Relaxed structures: MgZn2Se3

A uniaxial stress strained MgZn2Se3 along [001]. Positive strain is tensile. The atoms and the rest of the lattice relaxed, so that the only stress is the imposed one.

MgZn2Se3 (Imm2), relaxed in RPBE (VASP):
{"group": "Imm2", "cell": {"a": 4.164, "b": 12.502, "c": 5.899}, "sites": [["Mg", "2a", 0, 0, 0.9987], ["Se", "2b", 0, 0.5, 0.2355], ["Se", "4d", 0, 0.1707, 0.257], ["Zn", "4d", 0, 0.3316, 0.0008]]}

MgZn2Se3 (Imm2), relaxed in WC (SIESTA):
{"group": "Imm2", "cell": {"a": 4.086, "b": 12.289, "c": 5.8}, "sites": [["Mg", "2a", 0, 0, 0.9996], ["Se", "2b", 0, 0.5, 0.2324], ["Se", "4d", 0, 0.1715, 0.2582], ["Zn", "4d", 0, 0.3314, 0.0007]]}

MgZn2Se3 (Imm2), +1.5% uniaxial strain along [001], relaxed in r2SCAN (VASP):
{"group": "Imm2", "cell": {"a": 4.041, "b": 12.143, "c": 5.855}, "sites": [["Mg", "2a", 0, 0, 0.9991], ["Se", "2b", 0, 0.5, 0.2335], ["Se", "4d", 0, 0.1713, 0.258], ["Zn", "4d", 0, 0.3315, 0.0007]]}

MgZn2Se3 (Imm2), +1.5% uniaxial strain along [001], relaxed in PBEsol (GPAW):
{"group": "Imm2", "cell": {"a": 4.021, "b": 12.094, "c": 5.837}, "sites": [["Mg", "2a", 0, 0, 0.0005], ["Se", "2b", 0, 0.5, 0.7697], ["Se", "4d", 0, 0.1722, 0.7405], ["Zn", "4d", 0, 0.3311, 0.9994]]}

MgZn2Se3 (Imm2), +1.5% uniaxial strain along [001], relaxed in RPBE (VASP):
{"group": "Imm2", "cell": {"a": 4.142, "b": 12.433, "c": 5.988}, "sites": [["Mg", "2a", 0, 0, 0.9985], ["Se", "2b", 0, 0.5, 0.2355], ["Se", "4d", 0, 0.1707, 0.2571], ["Zn", "4d", 0, 0.3315, 0.0009]]}

MgZn2Se3 (Imm2), +1.5% uniaxial strain along [001], relaxed in WC (SIESTA):
{"group": "Imm2", "cell": {"a": 4.063, "b": 12.213, "c": 5.888}, "sites": [["Mg", "2a", 0, 0, 0.9991], ["Se", "2b", 0, 0.5, 0.2323], ["Se", "4d", 0, 0.1714, 0.2584], ["Zn", "4d", 0, 0.3313, 0.0009]]}

MgZn2Se3 (Imm2), +3% uniaxial strain along [001], relaxed in r2SCAN (VASP):
{"group": "Imm2", "cell": {"a": 4.02, "b": 12.072, "c": 5.942}, "sites": [["Mg", "2a", 0, 0, 0.001], ["Se", "2b", 0, 0.5, 0.7664], ["Se", "4d", 0, 0.1713, 0.7419], ["Zn", "4d", 0, 0.3315, 0.9993]]}

MgZn2Se3 (Imm2), +3% uniaxial strain along [001], relaxed in PBEsol (GPAW):
{"group": "Imm2", "cell": {"a": 4.0, "b": 12.022, "c": 5.923}, "sites": [["Mg", "2a", 0, 0, 0.9991], ["Se", "2b", 0, 0.5, 0.2302], ["Se", "4d", 0, 0.1721, 0.2596], ["Zn", "4d", 0, 0.3309, 0.0007]]}

MgZn2Se3 (Imm2), +3% uniaxial strain along [001], relaxed in RPBE (VASP):
{"group": "Imm2", "cell": {"a": 4.121, "b": 12.366, "c": 6.076}, "sites": [["Mg", "2a", 0, 0, 0.9983], ["Se", "2b", 0, 0.5, 0.2354], ["Se", "4d", 0, 0.1706, 0.2572], ["Zn", "4d", 0, 0.3315, 0.0009]]}

MgZn2Se3 (Imm2), +3% uniaxial strain along [001], relaxed in WC (SIESTA):
{"group": "Imm2", "cell": {"a": 4.041, "b": 12.145, "c": 5.975}, "sites": [["Mg", "2a", 0, 0, 0.0013], ["Se", "2b", 0, 0.5, 0.7678], ["Se", "4d", 0, 0.1713, 0.7415], ["Zn", "4d", 0, 0.3312, 0.999]]}

MgZn2Se3 (Imm2), +4.5% uniaxial strain along [001], relaxed in r2SCAN (VASP):
{"group": "Imm2", "cell": {"a": 3.999, "b": 12.003, "c": 6.028}, "sites": [["Mg", "2a", 0, 0, 0.9984], ["Se", "2b", 0, 0.5, 0.2332], ["Se", "4d", 0, 0.1711, 0.2583], ["Zn", "4d", 0, 0.3311, 0.0009]]}

MgZn2Se3 (Imm2), +4.5% uniaxial strain along [001], relaxed in PBEsol (GPAW):
{"group": "Imm2", "cell": {"a": 3.979, "b": 11.952, "c": 6.009}, "sites": [["Mg", "2a", 0, 0, 0.9987], ["Se", "2b", 0, 0.5, 0.23], ["Se", "4d", 0, 0.172, 0.2598], ["Zn", "4d", 0, 0.3308, 0.0008]]}

MgZn2Se3 (Imm2), +4.5% uniaxial strain along [001], relaxed in RPBE (VASP):
{"group": "Imm2", "cell": {"a": 4.1, "b": 12.302, "c": 6.165}, "sites": [["Mg", "2a", 0, 0, 0.9981], ["Se", "2b", 0, 0.5, 0.2354], ["Se", "4d", 0, 0.1706, 0.2573], ["Zn", "4d", 0, 0.3315, 0.001]]}

MgZn2Se3 (Imm2), +4.5% uniaxial strain along [001], relaxed in WC (SIESTA):
{"group": "Imm2", "cell": {"a": 4.019, "b": 12.073, "c": 6.062}, "sites": [["Mg", "2a", 0, 0, 0.9986], ["Se", "2b", 0, 0.5, 0.2322], ["Se", "4d", 0, 0.1713, 0.2586], ["Zn", "4d", 0, 0.3311, 0.001]]}

MgZn2Se3 (Imm2), +4.5% uniaxial strain along [001], other dimensions held, relaxed in r2SCAN (VASP):
{"group": "Imm2", "cell": {"a": 4.064, "b": 12.213, "c": 6.028}, "sites": [["Mg", "2a", 0, 0, 0.9985], ["Se", "2b", 0, 0.5, 0.2331], ["Se", "4d", 0, 0.1714, 0.2582], ["Zn", "4d", 0, 0.3314, 0.001]]}

MgZn2Se3 (Imm2), +4.5% uniaxial strain along [001], other dimensions held, relaxed in PBEsol (GPAW):
{"group": "Imm2", "cell": {"a": 4.043, "b": 12.168, "c": 6.009}, "sites": [["Mg", "2a", 0, 0, 0.9987], ["Se", "2b", 0, 0.5, 0.2296], ["Se", "4d", 0, 0.1723, 0.2598], ["Zn", "4d", 0, 0.3309, 0.0011]]}

MgZn2Se3 (Imm2), +4.5% uniaxial strain along [001], other dimensions held, relaxed in RPBE (VASP):
{"group": "Imm2", "cell": {"a": 4.164, "b": 12.502, "c": 6.165}, "sites": [["Mg", "2a", 0, 0, 0.998], ["Se", "2b", 0, 0.5, 0.2354], ["Se", "4d", 0, 0.1707, 0.2571], ["Zn", "4d", 0, 0.3316, 0.0011]]}

MgZn2Se3 (Imm2), +4.5% uniaxial strain along [001], other dimensions held, relaxed in WC (SIESTA):
{"group": "Imm2", "cell": {"a": 4.086, "b": 12.288, "c": 6.062}, "sites": [["Mg", "2a", 0, 0, 0.9983], ["Se", "2b", 0, 0.5, 0.2318], ["Se", "4d", 0, 0.1715, 0.2588], ["Zn", "4d", 0, 0.3311, 0.0011]]}
